Crystal record: Cu2Ni2InSb (P-4m2)

Cu2Ni2InSb was modelled from Cu4InSb (F-43m) by making a 2 + 2 superlattice of Cu and Ni (001) planes (on the ordered crystal's own axes).

The geometry is from r2SCAN (VASP, 500 eV cutoff) under symmetry constraints. Values from PBEsol (Quantum ESPRESSO) follow a separate relaxation.

Computing times, on virtual CPUs of a shared Intel Xeon server
Method | k-points | One run
r2SCAN (VASP) | 7×7×5 | not given
r2SCAN (GPAW) | 7×7×5 | 6.2 min on 8 CPUs
PBEsol (Quantum ESPRESSO) | 7×7×5 | not given
LAK (VASP) | 7×7×5 | not given
TASK (VASP) | 7×7×5 | not given
HSE06 (VASP) | 4×4×3 | not given
M06-SX (VASP) | 4×4×3 | not given
PBEsol+DMFT (w2dynamics) | 8×8×6 | not given
One run is the wall time to compute the 12-atom cell from scratch, at fixed geometry with those k-points, plus any analysis of its bands, orbitals and charges, which differs between methods. DMFT's k-points and times are for primitive cells, which can have fewer atoms, and one run covers its bands and all the iterations of its loop.

A machine-learned potential finds that this structure, once disturbed, distorts and gains at least 34 meV per atom. The properties listed below are for a state with no moment on Ni. The density of states is a broadened average over interpolated bands, and can be 20% or more from the value at the Fermi level itself.

The crystal is tetragonal (P-4m2). Its primitive cell in POSCAR format:
Cu2Ni2InSb
1.0
4.9243 0 0
0 4.9243 0
0 0 7.1965
Ni Cu In Sb
4 4 2 2
Direct
0 0.7523 0.3712
0.2477 0 0.6288
0 0.2477 0.3712
0.7523 0 0.6288
0.5 0.2493 0.8758
0.7507 0.5 0.1242
0.5 0.7507 0.8758
0.2493 0.5 0.1242
0 0 0
0.5 0.5 0.5
0.5 0 0.2809
0 0.5 0.7191

In r2SCAN it is unstable against its elements.

Formation energy (eV/atom): r2SCAN gives 0.074, PBEsol gives 0.033
Volume per atom (Å³): r2SCAN gives 14.54, PBEsol gives 14.28
Density of states within 0.4 eV of E_F (states/eV per atom): r2SCAN gives 0.63, PBEsol gives 0.68

It has no band gap in r2SCAN, and the states at the Fermi level are mainly Ni d. Dynamical mean-field theory (PBEsol+DMFT in w2dynamics; U = 8.5 eV and J = 0.93 eV on Ni d; a static U of 2 eV on Sb p) describes the paramagnet at 600 K. Such results depend on U and J, and some true Mott insulators stay metals. The paramagnet is a Fermi liquid. It has a mass enhancement of 1.5 and no large unscreened d moment.